Relaxed structures: YSc4AlN6

In YSc4AlN6, one Y atom in 4 was replaced by Sr or Pb. All runs used one cell of 48 atoms, in which the atoms and the lattice relaxed.

YSc4AlN6 (P2/m), relaxed in r2SCAN+SOC:
{"group": "P2/m", "cell": {"a": 5.534, "b": 3.188, "c": 7.821, "beta": 90.28}, "sites": [["Al", "1f", 0, 0.5, 0.5], ["N", "1b", 0, 0.5, 0], ["N", "1d", 0.5, 0, 0], ["N", "2m", 0.1482, 0, 0.6608], ["N", "2n", 0.3214, 0.5, 0.3261], ["Sc", "2m", 0.164, 0, 0.1678], ["Sc", "2n", 0.3289, 0.5, 0.836], ["Y", "1g", 0.5, 0, 0.5]]}

YSc4AlN6 (P2/m), relaxed in HSE06:
{"group": "P2/m", "cell": {"a": 5.52, "b": 3.181, "c": 7.802, "beta": 90.28}, "sites": [["Al", "1f", 0, 0.5, 0.5], ["N", "1b", 0, 0.5, 0], ["N", "1d", 0.5, 0, 0], ["N", "2m", 0.1488, 0, 0.6612], ["N", "2n", 0.3217, 0.5, 0.3262], ["Sc", "2m", 0.1639, 0, 0.1681], ["Sc", "2n", 0.3289, 0.5, 0.8361], ["Y", "1g", 0.5, 0, 0.5]]}

Sr substituting for Y in YSc4AlN6 (P2/m), 1 in 4, relaxed in r2SCAN:
48
Lattice="-5.5985 6.36 0.0811 -5.5985 -6.36 0.0811 5.4836 0 7.7949" pbc="T T T"
N -2.829 -3.196 0.086
N -2.811 -0.002 0.078
N -2.829 3.192 0.086
N -8.433 -0.002 0.161
Sc -4.679 -3.186 1.348
Sc -1.849 -1.598 1.301
Sc -4.66 -0.002 1.335
Sc -1.849 1.595 1.301
Sc -4.679 3.182 1.348
Sc -7.425 -1.587 1.363
Sc -10.29 -0.002 1.445
Sc -7.425 1.583 1.363
N -3.934 -4.721 2.619
N -3.816 -1.599 2.64
N -3.816 1.595 2.64
N -3.934 4.718 2.619
N -6.333 -0.002 2.687
N -0.863 -0.002 2.66
N -6.455 -3.135 2.753
N -6.455 3.131 2.753
Al -5.447 -1.582 3.841
Al 0.122 -1.582 3.825
Al -5.447 1.578 3.841
Al 0.122 1.579 3.825
Y -2.786 -3.213 3.988
Sr -8.336 -0.002 4.043
Y -2.774 -0.002 3.981
Y -2.786 3.21 3.988
N 0.736 -3.174 5.137
N 0.736 3.17 5.137
N -4.882 -0.002 5.194
N 0.655 -0.002 5.158
N -2.044 -1.594 5.444
N -2.044 1.59 5.444
N -2.033 -4.709 5.551
N -2.033 4.705 5.551
Sc 1.736 -1.595 6.527
Sc 4.549 -0.002 6.482
Sc 1.736 1.591 6.527
Sc -1.03 -3.178 6.563
Sc -3.869 -1.595 6.607
Sc -1.034 -0.002 6.552
Sc -3.869 1.591 6.607
Sc -1.03 3.174 6.563
N -0.139 -4.771 7.875
N -0.144 -1.584 7.874
N -0.144 1.58 7.874
N -0.139 4.767 7.875

Sr substituting for Y in YSc4AlN6 (P2/m), 1 in 4, relaxed in PBEsol:
48
Lattice="-5.5483 6.332 0.0675 -5.5483 -6.332 0.0675 5.4529 0 7.756" pbc="T T T"
N -2.798 -3.181 0.067
N -8.352 -0.002 0.13
N -2.782 -0.002 0.06
N -2.798 3.177 0.067
Sc -4.633 -3.169 1.324
Sc -7.362 -1.58 1.347
Sc -1.831 -1.591 1.294
Sc -4.614 -0.002 1.315
Sc -7.362 1.576 1.347
Sc -1.831 1.587 1.294
Sc -4.633 3.165 1.324
Sc -10.192 -0.002 1.405
N -3.882 -4.7 2.579
N -3.771 -1.591 2.604
N -0.855 -0.002 2.635
N -3.771 1.587 2.604
N -3.882 4.696 2.579
N -6.396 -3.131 2.714
N -6.284 -0.002 2.655
N -6.396 3.127 2.714
Al -5.42 -1.58 3.835
Al 0.095 -1.577 3.817
Al -5.42 1.577 3.835
Al 0.095 1.573 3.817
Y -2.753 -0.002 3.945
Y -2.762 -3.197 3.95
Sr -8.271 -0.002 3.997
Y -2.762 3.193 3.95
N 0.747 -3.165 5.116
N 0.668 -0.002 5.14
N 0.747 3.161 5.116
N -4.816 -0.002 5.166
N -1.988 -1.587 5.384
N -1.988 1.584 5.384
N -1.978 -4.689 5.488
N -1.978 4.685 5.488
Sc -1.003 -3.163 6.525
Sc 1.742 -1.587 6.488
Sc -1.009 -0.002 6.516
Sc 4.531 -0.002 6.457
Sc 1.742 1.583 6.488
Sc -1.003 3.159 6.525
Sc -3.813 -1.587 6.555
Sc -3.813 1.584 6.555
N -0.115 -4.75 7.82
N -0.121 -1.577 7.822
N -0.121 1.573 7.822
N -0.115 4.746 7.82

Sr substituting for Y in YSc4AlN6 (P2/m), 1 in 4, relaxed in HSE06:
48
Lattice="-5.5785 6.3445 0.065 -5.5785 -6.3445 0.065 5.4864 0 7.794" pbc="T T T"
N -2.814 -3.187 0.073
N -8.398 -0.002 0.132
N -2.799 -0.002 0.065
N -2.814 3.184 0.073
Sc -4.664 -3.177 1.338
Sc -7.403 -1.585 1.343
Sc -1.842 -1.594 1.294
Sc -4.645 -0.002 1.326
Sc 0.904 -0.002 1.287
Sc -7.403 1.581 1.343
Sc -1.842 1.59 1.294
Sc -4.664 3.174 1.338
N -3.906 -4.708 2.595
N -3.794 -1.594 2.621
N -0.858 -0.002 2.648
N -3.794 1.59 2.621
N -3.906 4.705 2.595
N -6.43 -3.129 2.726
N -6.31 -0.002 2.67
N -6.43 3.126 2.726
Al -5.434 -1.577 3.833
Al 0.117 -1.58 3.828
Al -5.434 1.573 3.833
Al 0.117 1.576 3.828
Y -2.774 -3.205 3.972
Sr -8.311 -0.002 4.011
Y -2.763 -0.002 3.965
Y -2.774 3.201 3.972
N 0.754 -3.167 5.134
N 0.754 3.163 5.134
N -4.84 -0.002 5.181
N 0.672 -0.002 5.156
N -2.004 -1.59 5.411
N -2.004 1.586 5.411
N -1.993 -4.698 5.515
N -1.993 4.694 5.515
Sc -1.005 -3.171 6.543
Sc 1.756 -1.59 6.521
Sc -1.011 -0.002 6.533
Sc 4.556 -0.002 6.474
Sc 1.756 1.586 6.521
Sc -1.005 3.167 6.543
Sc -3.833 -1.591 6.586
Sc -3.833 1.587 6.586
N -0.111 -4.759 7.856
N -0.116 -1.58 7.856
N -0.116 1.576 7.856
N -0.111 4.756 7.856

Pb substituting for Y in YSc4AlN6 (P2/m), 1 in 4, relaxed in r2SCAN:
{"group": "C2/m", "cell": {"a": 11.067, "b": 12.735, "c": 9.558, "beta": 125.32}, "sites": [["Al", "8j", 0.2465, 0.3741, 0.4996], ["N", "4e", 0.25, 0.25, 0], ["N", "4g", 0, 0.1248, 0], ["N", "4g", 0, 0.3748, 0], ["N", "4i", 0.2439, 0, 0.3377], ["N", "4i", 0.248, 0.5, 0.346], ["N", "4i", 0.2489, 0.5, 0.0009], ["N", "8j", 0.0061, 0.1242, 0.3285], ["N", "8j", 0.0069, 0.3748, 0.3291], ["N", "8j", 0.244, 0.2502, 0.339], ["Pb", "2c", 0, 0, 0.5], ["Sc", "4i", 0.0013, 0.5, 0.1674], ["Sc", "4i", 0.0028, 0, 0.1676], ["Sc", "8j", 0.0023, 0.2503, 0.1676], ["Sc", "8j", 0.246, 0.3744, 0.1627], ["Sc", "8j", 0.2463, 0.1249, 0.1641], ["Y", "2d", 0, 0.5, 0.5], ["Y", "4h", 0, 0.2486, 0.5]]}

Pb substituting for Y in YSc4AlN6 (P2/m), 1 in 4, relaxed in PBEsol:
{"group": "C2/m", "cell": {"a": 11.0, "b": 12.661, "c": 9.499, "beta": 125.26}, "sites": [["Al", "8j", 0.2464, 0.374, 0.4998], ["N", "4e", 0.25, 0.25, 0], ["N", "4g", 0, 0.1248, 0], ["N", "4g", 0, 0.3748, 0], ["N", "4i", 0.2438, 0, 0.3369], ["N", "4i", 0.2472, 0.5, 0.3454], ["N", "4i", 0.249, 0.5, 0.0012], ["N", "8j", 0.0053, 0.1247, 0.3272], ["N", "8j", 0.0054, 0.3748, 0.3281], ["N", "8j", 0.2439, 0.2504, 0.3382], ["Pb", "2c", 0, 0, 0.5], ["Sc", "4i", 0.0004, 0.5, 0.1663], ["Sc", "4i", 0.0019, 0, 0.1662], ["Sc", "8j", 0.0013, 0.2501, 0.1665], ["Sc", "8j", 0.2462, 0.3744, 0.1632], ["Sc", "8j", 0.2469, 0.1249, 0.1648], ["Y", "2d", 0, 0.5, 0.5], ["Y", "4h", 0, 0.2484, 0.5]]}

Pb substituting for Y in YSc4AlN6 (P2/m), 1 in 4, relaxed in r2SCAN+SOC:
{"group": "C2/m", "cell": {"a": 11.066, "b": 12.734, "c": 9.558, "beta": 125.33}, "sites": [["Al", "8j", 0.2469, 0.3742, 0.5], ["N", "4e", 0.25, 0.25, 0], ["N", "4g", 0, 0.1248, 0], ["N", "4g", 0, 0.3748, 0], ["N", "4i", 0.244, 0, 0.3376], ["N", "4i", 0.2481, 0.5, 0.3461], ["N", "4i", 0.249, 0.5, 0.0011], ["N", "8j", 0.0067, 0.1242, 0.3289], ["N", "8j", 0.0069, 0.3748, 0.329], ["N", "8j", 0.244, 0.2503, 0.3388], ["Pb", "2c", 0, 0, 0.5], ["Sc", "4i", 0.0012, 0.5, 0.1674], ["Sc", "4i", 0.0029, 0, 0.1676], ["Sc", "8j", 0.0023, 0.2503, 0.1676], ["Sc", "8j", 0.246, 0.3745, 0.1629], ["Sc", "8j", 0.2463, 0.1249, 0.164], ["Y", "2d", 0, 0.5, 0.5], ["Y", "4h", 0, 0.2486, 0.5]]}
